Relaxed structures: Pt5Ni3

The amount of Zn in Pt5Ni3 was varied, by putting it in place of one Ni atom (site 1 of 2) in cells of 32 and 16 atoms. In each cell the atoms and the lattice relaxed.

Zn substituting for Ni (site 1 of 2) in Pt5Ni3 (P4/mmm), 8.33% Zn, spin-polarized, relaxed in PBEsol:
{"group": "I4/mmm", "cell": {"a": 5.408, "c": 29.455}, "sites": [["Ni", "2b", 0, 0, 0.5], ["Ni", "4c", 0, 0.5, 0], ["Ni", "16m", 0.2485, 0.2485, 0.1901], ["Pt", "4d", 0, 0.5, 0.25], ["Pt", "4e", 0, 0, 0.1296], ["Pt", "4e", 0, 0, 0.2502], ["Pt", "4e", 0, 0, 0.3684], ["Pt", "8g", 0, 0.5, 0.1302], ["Pt", "16m", 0.2485, 0.2485, 0.4395], ["Zn", "2a", 0, 0, 0]]}

Zn substituting for Ni (site 1 of 2) in Pt5Ni3 (P4/mmm), 16.7% Zn, spin-polarized, relaxed in PBEsol:
{"group": "I4/mmm", "cell": {"a": 3.842, "c": 29.314}, "sites": [["Ni", "2b", 0, 0, 0.5], ["Ni", "8g", 0, 0.5, 0.1902], ["Pt", "4e", 0, 0, 0.1313], ["Pt", "4e", 0, 0, 0.2497], ["Pt", "4e", 0, 0, 0.3695], ["Pt", "8g", 0, 0.5, 0.0611], ["Zn", "2a", 0, 0, 0]]}
